Relaxed structures: CuNi

In CuNi, every Cu atom was replaced by Al, Co, Ru or Pt. Each began in the structure of CuNi, and the atoms and the lattice relaxed within its symmetry.

CuNi (R-3m), spin-polarized, relaxed in optB86b-vdW (VASP):
{"group": "R-3m", "cell": {"a": 2.493, "c": 12.302}, "sites": [["Cu", "3b", 0, 0, 0.5], ["Ni", "3a", 0, 0, 0]]}

CuNi (R-3m), spin-polarized, relaxed in TM (VASP):
{"group": "R-3m", "cell": {"a": 2.471, "c": 12.184}, "sites": [["Cu", "3b", 0, 0, 0.5], ["Ni", "3a", 0, 0, 0]]}

CuNi (R-3m), spin-polarized, relaxed in r2SCAN+rVV10 (our DFT code):
{"group": "R-3m", "cell": {"a": 2.472, "c": 12.198}, "sites": [["Cu", "3b", 0, 0, 0.5], ["Ni", "3a", 0, 0, 0]]}

CuNi (R-3m), spin-polarized, relaxed in HISS (our DFT code) (doubtful):
{"group": "R-3m", "cell": {"a": 2.531, "c": 12.703}, "sites": [["Cu", "3b", 0, 0, 0.5], ["Ni", "3a", 0, 0, 0]]}

AlNi (R-3m), relaxed in optB86b-vdW (VASP):
{"group": "R-3m", "cell": {"a": 2.719, "c": 11.627}, "sites": [["Al", "3b", 0, 0, 0.5], ["Ni", "3a", 0, 0, 0]]}

AlNi (R-3m), relaxed in TM (VASP):
{"group": "R-3m", "cell": {"a": 2.682, "c": 11.658}, "sites": [["Al", "3b", 0, 0, 0.5], ["Ni", "3a", 0, 0, 0]]}

AlNi (R-3m), relaxed in r2SCAN+rVV10 (our DFT code):
{"group": "R-3m", "cell": {"a": 2.689, "c": 11.617}, "sites": [["Al", "3b", 0, 0, 0.5], ["Ni", "3a", 0, 0, 0]]}

AlNi (R-3m), relaxed in HISS (our DFT code):
{"group": "R-3m", "cell": {"a": 2.718, "c": 11.366}, "sites": [["Al", "3b", 0, 0, 0.5], ["Ni", "3a", 0, 0, 0]]}

AlNi (R-3m), relaxed in HSE06 (our DFT code):
{"group": "R-3m", "cell": {"a": 2.726, "c": 11.449}, "sites": [["Al", "3b", 0, 0, 0.5], ["Ni", "3a", 0, 0, 0]]}

AlNi (R-3m), relaxed in LDA (SIESTA):
{"group": "R-3m", "cell": {"a": 2.668, "c": 11.479}, "sites": [["Al", "3b", 0, 0, 0.5], ["Ni", "3a", 0, 0, 0]]}

CoNi (R-3m), spin-polarized, relaxed in TM (VASP):
{"group": "R-3m", "cell": {"a": 2.447, "c": 12.112}, "sites": [["Co", "3b", 0, 0, 0.5], ["Ni", "3a", 0, 0, 0]]}

CoNi (R-3m), spin-polarized, relaxed in r2SCAN+rVV10 (our DFT code):
{"group": "R-3m", "cell": {"a": 2.444, "c": 12.16}, "sites": [["Co", "3b", 0, 0, 0.5], ["Ni", "3a", 0, 0, 0]]}

CoNi (R-3m), spin-polarized, relaxed in HISS (our DFT code):
{"group": "R-3m", "cell": {"a": 2.571, "c": 12.527}, "sites": [["Co", "3b", 0, 0, 0.5], ["Ni", "3a", 0, 0, 0]]}

CoNi (R-3m), spin-polarized, relaxed in HSE06 (our DFT code):
{"group": "R-3m", "cell": {"a": 2.568, "c": 12.442}, "sites": [["Co", "3b", 0, 0, 0.5], ["Ni", "3a", 0, 0, 0]]}

CoNi (R-3m), spin-polarized, relaxed in LDA (SIESTA):
{"group": "R-3m", "cell": {"a": 2.414, "c": 11.911}, "sites": [["Co", "3b", 0, 0, 0.5], ["Ni", "3a", 0, 0, 0]]}

RuNi (R-3m), relaxed in TM (VASP):
{"group": "R-3m", "cell": {"a": 2.6, "c": 12.475}, "sites": [["Ni", "3a", 0, 0, 0], ["Ru", "3b", 0, 0, 0.5]]}

RuNi (R-3m), relaxed in r2SCAN+rVV10 (our DFT code):
{"group": "R-3m", "cell": {"a": 2.592, "c": 12.436}, "sites": [["Ni", "3a", 0, 0, 0], ["Ru", "3b", 0, 0, 0.5]]}

RuNi (R-3m), relaxed in HISS (our DFT code):
{"group": "R-3m", "cell": {"a": 2.576, "c": 12.376}, "sites": [["Ni", "3a", 0, 0, 0], ["Ru", "3b", 0, 0, 0.5]]}

RuNi (R-3m), relaxed in HSE06 (our DFT code):
{"group": "R-3m", "cell": {"a": 2.589, "c": 12.427}, "sites": [["Ni", "3a", 0, 0, 0], ["Ru", "3b", 0, 0, 0.5]]}

PtNi (R-3m), spin-polarized, relaxed in optB86b-vdW (VASP):
{"group": "R-3m", "cell": {"a": 2.702, "c": 12.644}, "sites": [["Ni", "3a", 0, 0, 0], ["Pt", "3b", 0, 0, 0.5]]}

PtNi (R-3m), spin-polarized, relaxed in TM (VASP):
{"group": "R-3m", "cell": {"a": 2.679, "c": 12.623}, "sites": [["Ni", "3a", 0, 0, 0], ["Pt", "3b", 0, 0, 0.5]]}

PtNi (R-3m), spin-polarized, relaxed in r2SCAN+rVV10 (our DFT code):
{"group": "R-3m", "cell": {"a": 2.69, "c": 12.662}, "sites": [["Ni", "3a", 0, 0, 0], ["Pt", "3b", 0, 0, 0.5]]}

PtNi (R-3m), spin-polarized, relaxed in HISS (our DFT code):
{"group": "R-3m", "cell": {"a": 2.692, "c": 12.943}, "sites": [["Ni", "3a", 0, 0, 0], ["Pt", "3b", 0, 0, 0.5]]}

PtNi (R-3m), held on the lattice of CuNi, spin-polarized, relaxed in r2SCAN (our DFT code):
{"group": "R-3m", "cell": {"a": 2.481, "c": 12.246}, "sites": [["Ni", "3a", 0, 0, 0], ["Pt", "3b", 0, 0, 0.5]]}

PtNi (R-3m), held on the lattice of CuNi, spin-polarized, relaxed in PBEsol (our DFT code):
{"group": "R-3m", "cell": {"a": 2.471, "c": 12.196}, "sites": [["Ni", "3a", 0, 0, 0], ["Pt", "3b", 0, 0, 0.5]]}

PtNi (R-3m), held on the lattice of CuNi, spin-polarized, relaxed in optB86b-vdW (VASP):
{"group": "R-3m", "cell": {"a": 2.493, "c": 12.302}, "sites": [["Ni", "3a", 0, 0, 0], ["Pt", "3b", 0, 0, 0.5]]}

PtNi (R-3m), held on the lattice of CuNi, spin-polarized, relaxed in TM (VASP):
{"group": "R-3m", "cell": {"a": 2.471, "c": 12.184}, "sites": [["Ni", "3a", 0, 0, 0], ["Pt", "3b", 0, 0, 0.5]]}

PtNi (R-3m), held on the lattice of CuNi, spin-polarized, relaxed in r2SCAN+rVV10 (our DFT code):
{"group": "R-3m", "cell": {"a": 2.472, "c": 12.198}, "sites": [["Ni", "3a", 0, 0, 0], ["Pt", "3b", 0, 0, 0.5]]}

PtNi (R-3m), held on the lattice of CuNi, spin-polarized, relaxed in HISS (our DFT code):
{"group": "R-3m", "cell": {"a": 2.531, "c": 12.701}, "sites": [["Ni", "3a", 0, 0, 0], ["Pt", "3b", 0, 0, 0.5]]}

PtNi (R-3m), held on the lattice of CuNi, spin-polarized, relaxed in HSE06 (our DFT code):
{"group": "R-3m", "cell": {"a": 2.532, "c": 12.701}, "sites": [["Ni", "3a", 0, 0, 0], ["Pt", "3b", 0, 0, 0.5]]}

PtNi (R-3m), held on the lattice of CuNi, spin-polarized, relaxed in LDA (SIESTA):
{"group": "R-3m", "cell": {"a": 2.442, "c": 12.053}, "sites": [["Ni", "3a", 0, 0, 0], ["Pt", "3b", 0, 0, 0.5]]}
